Relaxed structures: Nb3Pt

Biaxial strain was applied to Nb3Pt in the (111) plane. Positive strain is tensile. The atoms and the rest of the lattice relaxed, so that the only stress is the imposed one.

Nb3Pt (Pm-3n), -3% biaxial strain in the (111) plane, relaxed in r2SCAN (VASP):
{"group": "R-3c", "cell": {"a": 7.089, "c": 9.274}, "sites": [["Nb", "18e", 0, 0.2469, 0.75], ["Pt", "6b", 0, 0, 0]]}

Nb3Pt (Pm-3n), -3% biaxial strain in the (111) plane, relaxed in PBEsol (GPAW):
{"group": "R-3c", "cell": {"a": 7.032, "c": 9.204}, "sites": [["Nb", "18e", 0, 0.2466, 0.75], ["Pt", "6b", 0, 0, 0]]}

Nb3Pt (Pm-3n), -1.5% biaxial strain in the (111) plane, relaxed in r2SCAN (VASP):
{"group": "R-3c", "cell": {"a": 7.199, "c": 9.107}, "sites": [["Nb", "18e", 0, 0.2485, 0.75], ["Pt", "6b", 0, 0, 0]]}

Nb3Pt (Pm-3n), -1.5% biaxial strain in the (111) plane, relaxed in PBEsol (GPAW):
{"group": "R-3c", "cell": {"a": 7.14, "c": 9.036}, "sites": [["Nb", "18e", 0, 0.2482, 0.75], ["Pt", "6b", 0, 0, 0]]}

Nb3Pt (Pm-3n), +1.5% biaxial strain in the (111) plane, relaxed in r2SCAN (VASP):
{"group": "R-3c", "cell": {"a": 7.418, "c": 8.808}, "sites": [["Nb", "18e", 0, 0.251, 0.25], ["Pt", "6b", 0, 0, 0]]}

Nb3Pt (Pm-3n), +1.5% biaxial strain in the (111) plane, relaxed in PBEsol (GPAW):
{"group": "R-3c", "cell": {"a": 7.358, "c": 8.733}, "sites": [["Nb", "18e", 0, 0.2512, 0.25], ["Pt", "6b", 0, 0, 0]]}

Nb3Pt (Pm-3n), +3% biaxial strain in the (111) plane, relaxed in r2SCAN (VASP):
{"group": "R-3c", "cell": {"a": 7.528, "c": 8.672}, "sites": [["Nb", "18e", 0, 0.2515, 0.25], ["Pt", "6b", 0, 0, 0]]}

Nb3Pt (Pm-3n), +3% biaxial strain in the (111) plane, relaxed in PBEsol (GPAW):
{"group": "R-3c", "cell": {"a": 7.467, "c": 8.597}, "sites": [["Nb", "18e", 0, 0.252, 0.25], ["Pt", "6b", 0, 0, 0]]}

Nb3Pt (Pm-3n), +3% biaxial strain in the (111) plane, other dimensions held, relaxed in r2SCAN (VASP):
{"group": "R-3c", "cell": {"a": 7.528, "c": 8.951}, "sites": [["Nb", "18e", 0, 0.2507, 0.25], ["Pt", "6b", 0, 0, 0]]}

Nb3Pt (Pm-3n), +3% biaxial strain in the (111) plane, other dimensions held, relaxed in PBEsol (GPAW):
{"group": "R-3c", "cell": {"a": 7.467, "c": 8.878}, "sites": [["Nb", "18e", 0, 0.251, 0.25], ["Pt", "6b", 0, 0, 0]]}
